Computed properties of Zr3Co2Cu (P4/mmm)

The starting structure is a calculated one from the Alexandria database (agm003437279).

Method
We optimised the atoms and lattice with plane-wave r2SCAN in VASP, keeping the symmetry. For comparison we relaxed it with PBEsol (GPAW) and the machine-learned potential MACE-MPA-0.

Computing times, on virtual CPUs of a shared Intel Xeon server
Method | k-points | One run
r2SCAN (VASP) | 12×12×4 | not given
r2SCAN (GPAW) | 12×12×4 | 2 min on 8 CPUs
PBEsol (GPAW) | 12×12×4 | 97 s on 4 CPUs
MACE-MPA-0 | n/a | under 1 s on 1 CPU
One run is the wall time to compute the 6-atom cell from scratch, at fixed geometry with those k-points, plus any analysis of its bands, orbitals and charges, which differs between methods.

The properties listed below are for a state with no moment on Co. The density of states is a broadened average over interpolated bands, and can be 20% or more from the value at the Fermi level itself.

Structure
{"space_group": "P4/mmm (No. 123)", "abc_angstrom": [3.2, 3.2, 9.54], "angles": [90, 90, 90], "sites": [["Co", "2h", 0.5, 0.5, 0.1614], ["Cu", "1d", 0.5, 0.5, 0.5], ["Zr", "1a", 0, 0, 0], ["Zr", "2g", 0, 0, 0.3246]]}

Properties
Method | Formation energy (eV/atom) | Volume per atom (Å³) | Bulk modulus (GPa) | Density of states at E_F (states/eV per atom)
r2SCAN | −0.156 | 16.28 | n/a | 0.94
PBEsol | −0.256 | 15.87 | n/a | 0.95
MACE-MPA-0 | −0.225 | 16.69 | 120 | n/a

It has no band gap in r2SCAN, and the states at the Fermi level are mainly Co d and Zr d.

Stability
At 0 K, MACE-MPA-0 finds no imaginary vibration in a supercell of 24 atoms.